Relaxed structures: KNb4O5F

In KNb4O5F, one O atom in 15 (4-fold site) was replaced by B, C or N. All runs used one cell of 33 atoms, in which the atoms and the lattice relaxed.

B substituting for O (4-fold site) in KNb4O5F (P4/mmm), 1 in 15, relaxed in r2SCAN (VASP):
{"group": "Cmmm", "cell": {"a": 5.897, "b": 17.709, "c": 8.417}, "sites": [["B", "2a", 0, 0, 0], ["F", "2c", 0, 0.5, 0.5], ["F", "4j", 0, 0.167, 0.5], ["K", "2d", 0, 0, 0.5], ["K", "4j", 0, 0.3327, 0.5], ["Nb", "4e", 0.25, 0.25, 0], ["Nb", "4l", 0, 0.5, 0.241], ["Nb", "8n", 0, 0.1651, 0.2397], ["Nb", "8p", 0.2458, 0.4149, 0], ["O", "4i", 0, 0.3301, 0], ["O", "8m", 0.25, 0.25, 0.2499], ["O", "16r", 0.2439, 0.4149, 0.2564]]}

B substituting for O (4-fold site) in KNb4O5F (P4/mmm), 1 in 15, relaxed in PBEsol (Quantum ESPRESSO):
{"group": "Cmmm", "cell": {"a": 5.869, "b": 17.631, "c": 8.36}, "sites": [["B", "2a", 0, 0, 0], ["F", "2c", 0, 0.5, 0.5], ["F", "4j", 0, 0.167, 0.5], ["K", "2d", 0, 0, 0.5], ["K", "4j", 0, 0.3328, 0.5], ["Nb", "4e", 0.25, 0.25, 0], ["Nb", "4l", 0, 0.5, 0.2409], ["Nb", "8n", 0, 0.1652, 0.24], ["Nb", "8p", 0.2454, 0.4148, 0], ["O", "4i", 0, 0.3301, 0], ["O", "8m", 0.25, 0.25, 0.2502], ["O", "16r", 0.244, 0.4148, 0.2561]]}

C substituting for O (4-fold site) in KNb4O5F (P4/mmm), 1 in 15, relaxed in r2SCAN (VASP):
{"group": "Cmmm", "cell": {"a": 5.885, "b": 17.659, "c": 8.402}, "sites": [["C", "2a", 0, 0, 0], ["F", "2c", 0, 0.5, 0.5], ["F", "4j", 0, 0.1672, 0.5], ["K", "2d", 0, 0, 0.5], ["K", "4j", 0, 0.333, 0.5], ["Nb", "4e", 0.25, 0.25, 0], ["Nb", "4l", 0, 0.5, 0.2405], ["Nb", "8n", 0, 0.1659, 0.2395], ["Nb", "8p", 0.2473, 0.0825, 0], ["O", "4i", 0, 0.3313, 0], ["O", "8m", 0.25, 0.25, 0.2506], ["O", "16r", 0.2455, 0.4151, 0.2547]]}

C substituting for O (4-fold site) in KNb4O5F (P4/mmm), 1 in 15, relaxed in PBEsol (Quantum ESPRESSO):
{"group": "Cmmm", "cell": {"a": 5.857, "b": 17.575, "c": 8.351}, "sites": [["C", "2a", 0, 0, 0], ["F", "2c", 0, 0.5, 0.5], ["F", "4j", 0, 0.1671, 0.5], ["K", "2d", 0, 0, 0.5], ["K", "4j", 0, 0.333, 0.5], ["Nb", "4e", 0.25, 0.25, 0], ["Nb", "4l", 0, 0.5, 0.2407], ["Nb", "8n", 0, 0.166, 0.2398], ["Nb", "8p", 0.2476, 0.0826, 0], ["O", "4i", 0, 0.3314, 0], ["O", "8m", 0.25, 0.25, 0.2507], ["O", "16r", 0.2456, 0.4151, 0.2545]]}

N substituting for O (4-fold site) in KNb4O5F (P4/mmm), 1 in 15, relaxed in r2SCAN (VASP):
{"group": "Cmmm", "cell": {"a": 5.877, "b": 17.63, "c": 8.391}, "sites": [["F", "2c", 0, 0.5, 0.5], ["F", "4j", 0, 0.1671, 0.5], ["K", "2d", 0, 0, 0.5], ["K", "4j", 0, 0.3333, 0.5], ["N", "2a", 0, 0, 0], ["Nb", "4e", 0.25, 0.25, 0], ["Nb", "4l", 0, 0.5, 0.2392], ["Nb", "8n", 0, 0.1664, 0.2388], ["Nb", "8p", 0.2463, 0.0821, 0], ["O", "4i", 0, 0.3326, 0], ["O", "8m", 0.25, 0.25, 0.2509], ["O", "16r", 0.2476, 0.4158, 0.2528]]}

N substituting for O (4-fold site) in KNb4O5F (P4/mmm), 1 in 15, relaxed in PBEsol (Quantum ESPRESSO):
{"group": "Cmmm", "cell": {"a": 5.848, "b": 17.543, "c": 8.343}, "sites": [["F", "2c", 0, 0.5, 0.5], ["F", "4j", 0, 0.167, 0.5], ["K", "2d", 0, 0, 0.5], ["K", "4j", 0, 0.3333, 0.5], ["N", "2a", 0, 0, 0], ["Nb", "4e", 0.25, 0.25, 0], ["Nb", "4l", 0, 0.5, 0.2395], ["Nb", "8n", 0, 0.1664, 0.2391], ["Nb", "8p", 0.2464, 0.0822, 0], ["O", "4i", 0, 0.3327, 0], ["O", "8m", 0.25, 0.25, 0.2509], ["O", "16r", 0.2476, 0.4158, 0.2527]]}
